Relaxed structures from a DFT study of interstitial Ti in ZrO2 (P21/c)

They can include metastable forms and reference structures, such as a clean host or a free molecule. Learned potentials proposed many of the starting structures, and made any amorphous part.

A periodic cell (O48TiZr24, charge +4), relaxed in r2SCAN:
73
Lattice="6.0144 -5.2253 -5.2696 6.0144 5.2253 -5.2696 3.4302 0 10.5104" pbc="T T T"
O 8.467 0.821 -7.093
Zr 10.186 -0.265 -6.878
O 9.111 -1.83 -6.128
O 11.506 -1.253 -5.269
O 10.733 1.15 -5.263
O 6.268 -1.254 -5.192
O 6.222 3.937 -5.219
O 8.024 1.791 -4.463
Zr 10.119 -2.44 -4.371
O 8.073 -3.374 -4.35
Zr 9.709 2.871 -4.11
Zr 6.831 0.323 -3.861
Zr 12.066 0.168 -3.677
O 8.682 -0.943 -3.53
Ti 7.748 -2.347 -2.791
O 5.333 1.298 -2.8
O 5.257 -3.921 -2.711
O 10.466 1.373 -2.731
O 6.069 -1.517 -2.596
O 10.974 -1.329 -2.597
O 5.807 3.856 -2.6
O 7.645 -4.123 -1.933
O 7.697 0.838 -1.915
O 2.476 0.831 -1.76
O 12.814 0.883 -1.838
Zr 4.162 -0.202 -1.56
Zr 14.548 -0.226 -1.583
Zr 9.47 -0.112 -1.538
Zr 6.567 2.379 -1.203
O 8.23 -1.82 -1.036
O 8.235 3.524 -0.897
Zr 6.125 -2.952 -0.813
O 3.095 -1.802 -0.848
O 4.958 1.242 -0.191
O 10.053 1.297 -0.139
O 10.485 -1.26 0.047
O 5.343 -1.293 0.104
O 7.226 1.76 0.746
O 7.21 -3.526 0.773
O 12.358 1.75 0.774
Zr 8.999 -2.433 1.057
Zr 8.968 2.844 1.061
Zr 0.773 0.117 1.49
Zr 6.093 0.21 1.499
Zr 11.173 0.215 1.477
O 7.785 -0.903 1.708
O 12.9 -0.888 1.747
O 2.565 -0.792 1.788
O 7.785 4.348 1.792
O 9.641 -3.881 2.465
O 9.601 1.343 2.457
O 4.457 1.387 2.454
O 10.098 -1.364 2.679
O 4.906 -1.303 2.713
O 10.126 3.884 2.683
O 6.786 0.855 3.387
Zr 3.391 -0.174 3.706
Zr 8.531 -0.211 3.662
Zr 5.608 -2.789 4.122
Zr 10.738 -2.794 4.088
Zr 5.617 2.394 4.111
Zr 10.756 2.401 4.064
O 7.367 -1.753 4.388
O 7.321 3.488 4.395
O 9.233 -3.963 5.127
O 4.02 1.278 5.107
O 9.16 1.282 5.066
O 4.539 -1.246 5.335
O 6.339 1.727 6.036
Zr 8.051 -2.446 6.27
Zr 8.052 2.813 6.285
Zr 5.189 0.195 6.747
O 7.017 -0.856 7.058

A periodic cell (O48TiZr24, charge +2), relaxed in r2SCAN:
73
Lattice="6.0144 -5.2253 -5.2696 6.0144 5.2253 -5.2696 3.4302 0 10.5104" pbc="T T T"
Zr 10.439 -0.26 -6.95
O 8.473 0.808 -7.01
Zr 7.316 -2.875 -6.401
O 9.107 -1.801 -6.135
O 10.805 1.187 -5.366
Ti 8.487 -0.07 -5.282
O 11.427 -1.321 -5.18
O 6.441 -1.219 -5.196
O 6.254 3.96 -5.191
O 8.115 -3.472 -4.438
O 8.072 1.692 -4.425
Zr 9.909 -2.539 -4.148
Zr 9.852 2.811 -4.143
Zr 12.046 0.177 -3.74
O 8.7 -0.841 -3.539
Zr 6.689 0.217 -3.548
O 5.371 -3.901 -2.761
O 10.466 1.318 -2.732
O 5.205 1.381 -2.663
O 5.924 3.811 -2.591
O 5.776 -1.388 -2.504
O 10.954 -1.391 -2.539
O 7.642 -4.42 -1.801
O 2.452 0.791 -1.779
O 7.622 0.802 -1.768
O 12.784 0.84 -1.811
Zr 14.521 -0.206 -1.565
Zr 4.173 -0.26 -1.49
Zr 9.417 -0.229 -1.52
Zr 6.491 -2.862 -1.091
Zr 6.48 2.376 -1.068
O 8.22 -1.794 -0.883
O 3.032 -1.812 -0.823
O 8.237 3.422 -0.841
O 4.896 1.211 -0.072
O 10.069 1.239 -0.117
O 5.373 -1.318 0.111
O 10.533 -1.282 0.083
O 7.176 -3.487 0.813
O 7.216 1.732 0.847
O 12.379 1.753 0.859
Zr 8.962 -2.434 1.073
Zr 8.951 2.817 1.086
Zr 0.955 0.204 1.503
Zr 6.073 0.157 1.535
Zr 11.179 0.181 1.489
O 12.965 -0.845 1.749
O 2.673 -0.874 1.786
O 7.814 -0.886 1.785
O 7.776 4.358 1.782
O 9.603 -3.894 2.491
O 4.492 1.286 2.54
O 9.638 1.341 2.512
O 4.983 -1.383 2.749
O 10.135 -1.366 2.697
O 10.089 3.887 2.699
O 6.803 0.816 3.463
Zr 3.384 -0.253 3.744
Zr 8.547 -0.222 3.703
Zr 10.683 2.491 4.122
Zr 5.627 -2.838 4.166
Zr 5.629 2.361 4.155
O 7.432 -1.791 4.437
O 7.363 3.449 4.4
O 9.204 -3.96 5.136
O 4.032 1.242 5.143
O 9.166 1.269 5.16
O 4.54 -1.291 5.366
O 6.34 1.76 6.09
Zr 8.092 -2.429 6.338
Zr 8.091 2.814 6.319
Zr 5.188 0.199 6.765
O 6.954 -0.851 7.039

A periodic cell (O48TiZr24, charge +2, atomic moments summing to 1.7 μB), relaxed in r2SCAN:
73
Lattice="6.0144 -5.2253 -5.2696 6.0144 5.2253 -5.2696 3.4302 0 10.5104" pbc="T T T"
O 8.536 0.932 -7.076
Zr 10.232 -0.19 -6.779
Zr 7.352 -2.799 -6.371
Zr 7.355 2.432 -6.355
O 9.054 -1.688 -6.039
O 10.937 1.309 -5.366
O 6.277 -1.26 -5.183
O 11.433 -1.21 -5.154
O 6.214 3.958 -5.128
O 8.134 1.737 -4.461
O 8.098 -3.46 -4.379
Zr 9.887 -2.268 -4.151
Zr 9.886 2.706 -4.137
Zr 6.975 0.219 -3.792
Zr 6.765 -5.034 -3.664
Zr 12.135 0.219 -3.728
O 8.698 -0.818 -3.441
O 5.406 1.342 -2.812
O 5.279 -3.869 -2.717
O 10.534 1.281 -2.726
O 5.933 -1.408 -2.595
O 10.996 -1.407 -2.507
O 5.787 3.878 -2.497
O 7.638 -4.382 -1.794
Zr 4.425 -0.225 -1.783
O 7.668 0.866 -1.812
O 12.861 0.872 -1.818
O 2.59 0.848 -1.647
Zr 9.406 -0.21 -1.504
Zr 14.571 -0.219 -1.531
Zr 6.531 -2.854 -1.103
Zr 6.519 2.412 -1.116
O 8.218 -1.732 -0.803
O 8.234 3.486 -0.818
O 3.011 -1.589 -0.713
O 4.876 1.351 -0.196
O 10.064 1.281 -0.116
O 10.555 -1.26 0.116
O 5.273 -1.155 0.117
Ti 3.257 0.206 0.399
O 7.247 -3.46 0.83
O 12.404 1.737 0.789
O 7.223 1.77 0.809
Zr 9.001 -2.387 1.106
Zr 8.991 2.824 1.103
Zr 6.131 0.223 1.523
Zr 11.212 0.238 1.522
O 2.562 -0.937 1.845
O 7.811 -0.866 1.809
O 12.936 -0.861 1.82
O 7.822 4.351 1.825
O 4.327 1.191 2.293
O 9.692 -3.881 2.519
O 9.623 1.354 2.506
O 4.936 -1.391 2.744
O 10.124 -1.335 2.734
O 10.143 3.896 2.743
O 6.745 0.864 3.447
Zr 8.554 -0.203 3.728
Zr 3.402 -0.233 3.762
Zr 5.645 -2.84 4.157
Zr 5.652 2.413 4.199
O 7.374 -1.741 4.412
O 7.348 3.483 4.458
O 9.212 -3.947 5.146
O 4.056 1.273 5.12
O 9.218 1.283 5.117
O 4.544 -1.254 5.387
O 6.362 1.741 6.132
Zr 8.133 -2.428 6.295
Zr 8.092 2.836 6.36
Zr 5.18 0.193 6.791
O 6.934 -0.896 7.02

A periodic cell (O48TiZr24), relaxed in r2SCAN:
73
Lattice="6.0144 -5.2253 -5.2696 6.0144 5.2253 -5.2696 3.4302 0 10.5104" pbc="T T T"
O 8.503 0.865 -7.077
Zr 10.234 -0.213 -6.764
Zr 7.318 -2.803 -6.357
Zr 7.335 2.382 -6.383
O 9.069 -1.749 -6.083
O 10.936 1.248 -5.356
O 11.43 -1.259 -5.164
O 6.266 -1.233 -5.224
O 6.294 3.975 -5.159
O 8.142 1.775 -4.496
O 8.04 -3.375 -4.351
Zr 9.86 -2.359 -4.15
Zr 6.999 0.243 -3.81
Zr 12.085 0.22 -3.741
Zr 6.771 -5.005 -3.608
O 8.735 -0.774 -3.5
O 5.412 1.365 -2.802
O 5.239 -3.838 -2.683
O 5.973 -1.41 -2.655
O 10.537 1.346 -2.729
O 11.01 -1.364 -2.528
O 5.767 3.872 -2.491
O 7.65 -4.415 -1.771
O 7.653 0.836 -1.816
O 2.6 0.86 -1.781
O 12.85 0.865 -1.822
Zr 4.471 -0.233 -1.732
Zr 14.573 -0.215 -1.551
Zr 9.413 -0.21 -1.543
Zr 6.513 -2.838 -1.113
Zr 6.48 2.385 -1.09
O 8.302 -1.803 -0.878
O 3.093 -1.679 -0.836
O 8.21 3.443 -0.837
O 4.744 1.257 -0.111
O 10.046 1.261 -0.124
O 5.592 -1.313 -0.011
O 10.577 -1.267 0.095
Ti 2.821 0.077 0.129
O 7.264 -3.497 0.82
O 7.162 1.749 0.802
O 12.377 1.754 0.796
Zr 3.917 -2.372 1.058
Zr 8.981 -2.391 1.079
Zr 8.945 2.81 1.088
Zr 5.982 0.167 1.498
Zr 11.211 0.219 1.496
O 2.52 -0.947 1.849
O 7.782 -0.88 1.772
O 12.953 -0.847 1.778
O 7.814 4.35 1.8
O 9.667 -3.895 2.523
O 4.411 1.319 2.516
O 9.615 1.344 2.487
O 4.969 -1.34 2.735
O 10.114 -1.349 2.7
O 10.15 3.879 2.724
O 6.779 0.866 3.423
Zr 8.521 -0.213 3.679
Zr 3.384 -0.239 3.752
Zr 5.627 -2.847 4.149
Zr 5.627 2.381 4.148
O 7.358 -1.747 4.396
O 7.381 3.467 4.423
O 9.209 1.285 5.1
O 9.143 -3.935 5.15
O 4.069 1.24 5.155
O 4.515 -1.28 5.372
O 6.383 1.746 6.088
Zr 8.138 -2.407 6.297
Zr 8.103 2.844 6.332
Zr 5.202 0.199 6.778
O 6.965 -0.868 6.999

A periodic cell (O48TiZr24, atomic moments summing to 1.6 μB), relaxed in r2SCAN:
73
Lattice="6.0144 -5.2253 -5.2696 6.0144 5.2253 -5.2696 3.4302 0 10.5104" pbc="T T T"
O 8.51 0.889 -7.073
Zr 10.244 -0.203 -6.784
Zr 7.324 -2.797 -6.379
Zr 7.351 2.413 -6.359
O 9.079 -1.744 -6.098
O 10.932 1.264 -5.367
O 6.273 -1.247 -5.225
O 11.44 -1.236 -5.174
O 6.174 3.927 -5.151
O 8.137 1.778 -4.477
O 8.04 -3.362 -4.36
Zr 9.865 -2.321 -4.169
Zr 9.924 2.812 -4.191
Zr 6.983 0.238 -3.807
Zr 6.775 -5.041 -3.662
Zr 12.097 0.221 -3.746
O 8.732 -0.76 -3.505
O 5.404 1.363 -2.811
O 5.236 -3.85 -2.706
O 5.987 -1.416 -2.655
O 10.537 1.336 -2.732
O 11.001 -1.366 -2.531
O 5.765 3.862 -2.497
O 7.634 -4.421 -1.791
O 7.66 0.846 -1.824
O 12.843 0.86 -1.824
Zr 4.462 -0.239 -1.747
O 2.578 0.844 -1.714
Zr 9.406 -0.211 -1.542
Zr 14.555 -0.234 -1.54
Zr 6.509 -2.84 -1.13
Zr 6.473 2.38 -1.101
O 8.289 -1.798 -0.879
O 3.064 -1.626 -0.768
O 8.217 3.444 -0.832
O 4.821 1.275 -0.126
O 10.053 1.263 -0.126
O 5.547 -1.309 0.011
O 10.566 -1.27 0.095
Ti 3.008 0.199 0.254
O 7.26 -3.492 0.813
O 7.19 1.744 0.808
O 12.389 1.744 0.787
Zr 8.984 -2.398 1.075
Zr 8.952 2.807 1.088
Zr 6.02 0.175 1.501
Zr 11.206 0.227 1.5
O 2.551 -0.947 1.848
O 7.8 -0.872 1.768
O 12.937 -0.85 1.782
O 7.814 4.35 1.801
O 9.672 -3.888 2.515
O 4.395 1.301 2.472
O 9.619 1.347 2.489
O 4.968 -1.351 2.737
O 10.122 -1.345 2.703
O 10.142 3.882 2.738
O 6.773 0.854 3.426
Zr 8.533 -0.209 3.687
Zr 3.37 -0.242 3.754
Zr 5.634 -2.843 4.15
Zr 5.605 2.373 4.141
O 7.368 -1.754 4.387
O 7.327 3.46 4.413
O 9.163 -3.943 5.121
O 4.047 1.237 5.146
O 9.214 1.271 5.099
O 4.525 -1.281 5.379
O 6.353 1.727 6.089
Zr 8.149 -2.422 6.29
Zr 8.073 2.829 6.337
Zr 5.193 0.184 6.79
O 6.954 -0.888 6.995

A periodic cell (O48TiZr24, charge -2), relaxed in r2SCAN:
73
Lattice="6.0144 -5.2253 -5.2696 6.0144 5.2253 -5.2696 3.4302 0 10.5104" pbc="T T T"
O 8.498 0.886 -7.059
Zr 10.251 -0.199 -6.772
Zr 7.337 -2.885 -6.319
Zr 7.36 2.431 -6.336
O 9.078 -1.736 -6.084
O 10.932 1.264 -5.355
O 6.261 -1.24 -5.234
O 11.465 -1.22 -5.173
O 6.119 3.89 -5.134
O 8.133 1.812 -4.474
O 8.002 -3.312 -4.305
Zr 9.859 -2.313 -4.184
Zr 6.989 0.252 -3.827
Zr 6.764 -5.035 -3.705
Zr 12.091 0.237 -3.737
O 8.752 -0.719 -3.515
O 5.432 1.363 -2.822
O 5.209 -3.847 -2.689
O 6.025 -1.418 -2.675
O 10.553 1.351 -2.726
O 11.007 -1.371 -2.534
O 5.74 3.855 -2.487
O 7.626 -4.442 -1.798
O 7.673 0.847 -1.826
O 2.684 0.891 -1.775
O 12.857 0.873 -1.824
Zr 4.481 -0.24 -1.734
Zr 9.406 -0.209 -1.552
Zr 14.586 -0.234 -1.53
Zr 6.51 -2.855 -1.15
Zr 6.462 2.372 -1.093
O 8.327 -1.821 -0.898
O 3.078 -1.611 -0.787
O 8.216 3.437 -0.827
O 4.812 1.297 -0.137
O 10.041 1.254 -0.122
O 5.675 -1.33 -0.032
O 10.575 -1.27 0.1
Ti 3.033 0.253 0.273
O 7.284 -3.521 0.801
O 7.18 1.739 0.809
O 12.363 1.749 0.806
Zr 3.941 -2.319 1.045
Zr 8.994 -2.4 1.077
Zr 8.935 2.803 1.091
Zr 5.958 0.147 1.475
Zr 11.196 0.222 1.515
O 2.507 -0.943 1.843
O 7.786 -0.91 1.772
O 12.92 -0.854 1.795
O 7.815 4.339 1.818
O 4.353 1.295 2.45
O 9.678 -3.921 2.522
O 9.611 1.343 2.488
O 10.115 -1.372 2.703
O 10.168 3.878 2.736
O 4.974 -1.35 2.764
O 6.765 0.858 3.409
Zr 3.351 -0.25 3.738
Zr 8.531 -0.229 3.675
Zr 5.612 2.364 4.126
Zr 5.63 -2.853 4.162
O 7.343 -1.735 4.405
O 7.308 3.466 4.419
O 9.046 -3.929 5.144
O 4.054 1.226 5.137
O 9.207 1.263 5.09
O 4.515 -1.287 5.387
O 6.355 1.714 6.062
Zr 8.162 -2.417 6.306
Zr 8.056 2.824 6.355
Zr 5.209 0.176 6.791
O 6.96 -0.89 7.004

A periodic cell (O48TiZr24, charge -1, atomic moments summing to 0.8 μB), relaxed in r2SCAN:
73
Lattice="6.0144 -5.2253 -5.2696 6.0144 5.2253 -5.2696 3.4302 0 10.5104" pbc="T T T"
O 8.513 0.897 -7.077
Zr 10.254 -0.198 -6.778
Zr 7.334 -2.818 -6.361
Zr 7.356 2.41 -6.349
O 9.074 -1.73 -6.091
O 10.932 1.263 -5.366
O 6.265 -1.233 -5.234
O 11.454 -1.228 -5.179
O 6.167 3.927 -5.151
O 8.141 1.791 -4.489
O 8.008 -3.327 -4.338
Zr 9.86 -2.322 -4.178
Zr 6.994 0.252 -3.818
Zr 6.777 -5.042 -3.661
Zr 12.085 0.23 -3.749
O 8.74 -0.741 -3.508
O 5.411 1.357 -2.818
O 5.23 -3.847 -2.705
O 5.99 -1.413 -2.672
O 10.55 1.342 -2.729
O 11.006 -1.374 -2.533
O 5.752 3.857 -2.495
O 7.637 -4.439 -1.79
O 7.67 0.848 -1.831
O 12.855 0.872 -1.828
Zr 4.472 -0.238 -1.722
O 2.614 0.871 -1.731
Zr 9.408 -0.209 -1.552
Zr 14.555 -0.235 -1.54
Zr 6.516 -2.851 -1.146
Zr 6.465 2.37 -1.09
O 8.318 -1.817 -0.896
O 3.061 -1.59 -0.762
O 8.214 3.439 -0.82
O 4.805 1.295 -0.139
O 10.049 1.258 -0.123
O 5.648 -1.335 -0.037
O 10.572 -1.268 0.099
Ti 3.03 0.217 0.299
O 7.276 -3.516 0.8
O 7.179 1.736 0.806
O 12.389 1.738 0.79
Zr 8.984 -2.396 1.073
Zr 3.941 -2.337 1.059
Zr 8.933 2.8 1.091
Zr 5.955 0.149 1.476
Zr 11.205 0.225 1.503
O 7.784 -0.905 1.776
O 12.93 -0.856 1.788
O 7.806 4.34 1.813
O 2.514 -0.968 1.867
O 9.674 -3.902 2.52
O 4.354 1.291 2.455
O 9.617 1.343 2.488
O 10.12 -1.353 2.704
O 10.145 3.881 2.747
O 4.98 -1.354 2.765
O 6.762 0.862 3.414
Zr 8.518 -0.216 3.671
Zr 3.366 -0.257 3.751
Zr 5.606 2.364 4.135
Zr 5.627 -2.851 4.155
O 7.353 -1.74 4.404
O 7.319 3.466 4.42
O 9.141 -3.939 5.124
O 4.058 1.227 5.144
O 9.208 1.279 5.089
O 4.518 -1.29 5.394
O 6.36 1.719 6.082
Zr 8.155 -2.413 6.292
Zr 8.073 2.83 6.342
Zr 5.199 0.18 6.796
O 6.952 -0.896 7.016

A periodic cell (O48TiZr24, charge +1, atomic moments summing to 0.8 μB), relaxed in r2SCAN:
73
Lattice="6.0144 -5.2253 -5.2696 6.0144 5.2253 -5.2696 3.4302 0 10.5104" pbc="T T T"
O 8.572 0.868 -7.09
Zr 10.421 -0.251 -6.962
Zr 7.32 -2.876 -6.398
Zr 7.273 2.426 -6.36
O 9.12 -1.828 -6.162
O 10.816 1.199 -5.37
Ti 8.476 -0.064 -5.312
O 11.45 -1.319 -5.184
O 6.422 -1.24 -5.184
O 6.252 3.956 -5.194
O 8.112 -3.484 -4.452
O 8.065 1.711 -4.413
Zr 9.882 -2.487 -4.168
Zr 9.849 2.815 -4.146
Zr 12.046 0.178 -3.744
O 8.615 -0.881 -3.478
Zr 6.716 0.204 -3.541
O 5.387 -3.896 -2.776
O 10.461 1.316 -2.738
O 5.204 1.378 -2.65
O 5.931 3.808 -2.599
O 5.764 -1.393 -2.489
O 10.956 -1.372 -2.549
O 7.642 -4.417 -1.8
O 2.446 0.779 -1.781
O 12.79 0.838 -1.818
O 7.625 0.819 -1.745
Zr 14.533 -0.227 -1.566
Zr 4.178 -0.256 -1.485
Zr 9.399 -0.235 -1.525
Zr 6.484 -2.867 -1.09
Zr 6.469 2.383 -1.068
O 8.212 -1.793 -0.86
O 3.034 -1.798 -0.804
O 8.24 3.428 -0.837
O 4.896 1.213 -0.064
O 10.073 1.242 -0.116
O 5.381 -1.312 0.12
O 10.529 -1.282 0.081
O 7.18 -3.487 0.817
O 12.392 1.753 0.827
O 7.221 1.735 0.855
Zr 8.961 -2.424 1.081
Zr 8.96 2.815 1.089
Zr 0.948 0.196 1.495
Zr 6.066 0.174 1.541
Zr 11.201 0.193 1.488
O 12.967 -0.855 1.725
O 2.676 -0.867 1.791
O 7.809 -0.886 1.793
O 7.779 4.355 1.779
O 9.603 -3.895 2.492
O 4.484 1.31 2.538
O 9.634 1.319 2.522
O 10.148 -1.359 2.703
O 10.091 3.861 2.701
O 4.981 -1.377 2.75
O 6.799 0.82 3.467
Zr 3.382 -0.247 3.744
Zr 8.56 -0.218 3.714
Zr 5.632 -2.843 4.158
Zr 5.621 2.363 4.155
O 7.428 -1.788 4.431
O 7.356 3.445 4.395
O 9.197 -3.972 5.13
O 4.024 1.241 5.145
O 9.115 1.27 5.181
O 4.545 -1.291 5.364
O 6.328 1.758 6.093
Zr 8.104 -2.42 6.334
Zr 8.099 2.799 6.325
Zr 5.187 0.191 6.77
O 6.949 -0.857 7.041

A periodic cell (O48TiZr24, charge +3, atomic moments summing to 0.9 μB), relaxed in r2SCAN:
73
Lattice="6.0144 -5.2253 -5.2696 6.0144 5.2253 -5.2696 3.4302 0 10.5104" pbc="T T T"
O 8.484 0.827 -7.1
Zr 10.213 -0.241 -6.878
O 9.103 -1.799 -6.142
O 11.494 -1.246 -5.266
O 10.762 1.179 -5.306
O 6.273 -1.272 -5.204
O 6.22 3.925 -5.221
O 8.025 1.793 -4.46
O 8.073 -3.434 -4.39
Zr 10.064 -2.401 -4.365
Zr 9.729 2.853 -4.135
Zr 6.854 0.284 -3.831
Zr 12.06 0.19 -3.707
O 8.653 -0.905 -3.518
Ti 7.778 -2.461 -2.755
O 5.332 1.313 -2.794
O 5.312 -3.891 -2.737
O 10.462 1.366 -2.74
O 6.021 -1.437 -2.602
O 10.972 -1.328 -2.604
O 5.811 3.857 -2.599
O 7.645 -4.237 -1.874
O 7.683 0.839 -1.876
O 2.489 0.834 -1.778
O 12.795 0.856 -1.825
Zr 4.194 -0.206 -1.575
Zr 14.536 -0.23 -1.587
Zr 9.454 -0.125 -1.549
Zr 6.55 2.382 -1.189
O 8.224 -1.826 -0.991
Zr 6.189 -2.887 -0.858
O 3.094 -1.797 -0.867
O 8.239 3.496 -0.892
O 4.939 1.266 -0.184
O 10.054 1.292 -0.142
O 10.495 -1.257 0.042
O 5.33 -1.26 0.105
O 7.185 -3.47 0.827
O 7.213 1.772 0.767
O 12.362 1.766 0.783
Zr 8.988 -2.423 1.062
Zr 8.964 2.839 1.063
Zr 0.795 0.094 1.476
Zr 6.074 0.221 1.502
Zr 11.186 0.219 1.473
O 7.789 -0.868 1.704
O 12.925 -0.868 1.73
O 2.579 -0.821 1.779
O 7.788 4.369 1.771
O 9.632 -3.88 2.471
O 9.607 1.342 2.461
O 4.423 1.397 2.459
O 10.103 -1.363 2.674
O 4.919 -1.313 2.711
O 10.12 3.88 2.686
O 6.766 0.848 3.401
Zr 3.39 -0.198 3.709
Zr 8.529 -0.214 3.662
Zr 5.615 -2.798 4.122
Zr 10.741 -2.812 4.086
Zr 5.603 2.397 4.114
Zr 10.763 2.393 4.073
O 7.372 -1.76 4.378
O 7.329 3.464 4.382
O 9.217 -3.974 5.116
O 4.013 1.271 5.114
O 9.164 1.262 5.076
O 4.539 -1.253 5.338
O 6.328 1.741 6.044
Zr 8.072 -2.425 6.28
Zr 8.055 2.8 6.289
Zr 5.184 0.196 6.751
O 6.996 -0.848 7.039

A periodic cell (O48TiZr24, charge +3, atomic moments summing to 0.9 μB), relaxed in r2SCAN:
73
Lattice="6.0144 -5.2253 -5.2696 6.0144 5.2253 -5.2696 3.4302 0 10.5104" pbc="T T T"
O 8.53 0.853 -7.087
Zr 10.278 -0.223 -6.853
Zr 7.366 -2.833 -6.429
Zr 7.356 2.417 -6.419
O 9.078 -1.749 -6.153
O 10.979 1.255 -5.423
O 11.406 -1.302 -5.25
O 6.225 -1.263 -5.231
O 6.292 3.972 -5.2
O 8.08 -3.471 -4.497
O 8.095 1.768 -4.488
Zr 9.798 2.818 -4.26
Zr 9.802 -2.4 -4.249
Zr 12.018 0.095 -3.827
Zr 6.919 0.222 -3.8
O 8.676 -0.841 -3.536
O 5.369 -3.874 -2.798
O 5.355 1.344 -2.806
O 10.593 1.412 -2.774
O 5.856 -1.356 -2.585
O 10.999 -1.336 -2.617
O 5.861 3.887 -2.584
O 2.529 0.849 -1.864
O 7.679 0.857 -1.877
O 12.88 1.018 -1.939
O 7.678 -4.371 -1.82
Zr 4.274 -0.216 -1.602
Zr 9.39 -0.231 -1.622
Zr 14.592 -0.189 -1.597
Zr 6.492 -2.814 -1.183
Zr 6.507 2.401 -1.2
O 3.116 -1.763 -0.896
O 8.28 -1.773 -0.892
O 8.272 3.448 -0.888
Zr 11.423 2.362 -0.841
O 4.904 1.266 -0.195
O 9.953 1.18 -0.064
O 10.659 -1.255 -0.006
O 5.459 -1.282 0.083
O 7.273 -3.448 0.833
O 12.395 1.731 0.824
O 7.214 1.776 0.76
Zr 9.231 -2.415 0.9
Zr 8.912 2.844 1.109
Zr 6.006 0.329 1.412
Zr 0.919 0.204 1.479
Zr 11.226 0.18 1.545
O 7.789 -0.961 1.753
O 12.967 -0.869 1.755
O 2.712 -0.838 1.763
O 7.77 4.385 1.754
O 9.655 -3.848 2.424
Ti 6.759 -2.437 2.404
O 4.494 1.352 2.443
O 9.625 1.353 2.502
O 10.129 -1.334 2.64
O 5.112 -1.353 2.674
O 10.111 3.901 2.689
O 6.857 0.875 3.34
Zr 3.368 -0.208 3.672
Zr 8.595 -0.157 3.69
Zr 5.715 2.4 4.059
O 7.338 -1.811 4.23
O 7.402 3.518 4.359
O 9.204 -3.95 5.08
O 4.11 1.267 5.056
O 9.215 1.281 5.097
O 4.495 -1.258 5.37
O 6.393 1.765 6.001
Zr 8.166 -2.424 6.304
Zr 8.136 2.844 6.302
Zr 5.253 0.224 6.745
O 6.972 -0.872 6.95

A periodic cell (O48TiZr24, charge +3, atomic moments summing to 0.9 μB), relaxed in r2SCAN:
73
Lattice="6.0144 -5.2253 -5.2696 6.0144 5.2253 -5.2696 3.4302 0 10.5104" pbc="T T T"
O 8.507 0.891 -7.098
Zr 10.23 -0.225 -6.835
O 9.013 -1.725 -6.122
O 10.947 1.222 -5.419
O 6.172 -1.264 -5.199
O 11.349 -1.336 -5.223
O 6.246 3.976 -5.185
O 8.051 -3.5 -4.515
O 8.059 1.737 -4.505
Zr 9.739 -2.391 -4.226
Zr 9.724 2.828 -4.214
Zr 11.982 0.091 -3.819
Zr 6.864 0.23 -3.782
O 8.603 -0.867 -3.496
O 5.321 -3.863 -2.792
O 5.31 1.358 -2.799
O 10.571 1.45 -2.785
O 10.943 -1.305 -2.591
O 5.808 3.899 -2.563
O 5.789 -1.333 -2.518
O 12.845 1.062 -1.98
O 2.495 0.889 -1.888
O 7.659 0.899 -1.891
O 7.642 -4.336 -1.834
Zr 4.187 -0.187 -1.623
Zr 9.337 -0.229 -1.592
Zr 14.534 -0.173 -1.593
Zr 6.448 -2.824 -1.154
Zr 6.459 2.404 -1.183
O 3.105 -1.735 -0.855
O 8.227 -1.744 -0.854
Zr 11.411 2.379 -0.858
O 8.198 3.483 -0.852
O 4.87 1.206 -0.182
O 9.928 1.197 -0.065
O 10.608 -1.251 0.021
O 5.524 -1.423 0.316
O 7.268 -3.486 0.824
O 12.371 1.72 0.811
O 7.186 1.759 0.75
Zr 9.181 -2.407 0.937
Zr 8.879 2.842 1.123
Zr 0.862 0.215 1.493
Zr 5.963 0.356 1.452
Zr 11.182 0.194 1.553
O 7.749 -0.955 1.779
O 2.633 -0.853 1.8
O 12.908 -0.879 1.78
O 7.715 4.356 1.787
Ti 6.595 -2.395 2.283
O 9.626 -3.848 2.437
O 4.444 1.383 2.462
O 9.588 1.358 2.513
O 10.086 -1.321 2.665
O 10.07 3.915 2.713
O 5.008 -1.294 2.776
O 6.827 0.921 3.336
Zr 3.318 -0.202 3.704
Zr 8.533 -0.172 3.709
Zr 10.74 -2.823 4.094
Zr 5.664 2.421 4.078
Zr 10.742 2.42 4.101
O 7.27 -1.786 4.216
O 7.337 3.557 4.39
O 9.153 -3.936 5.088
O 4.064 1.277 5.074
O 9.172 1.288 5.101
O 4.442 -1.265 5.4
O 6.359 1.757 5.993
Zr 8.111 -2.421 6.32
Zr 8.089 2.857 6.31
Zr 5.193 0.232 6.737
O 6.914 -0.869 6.954
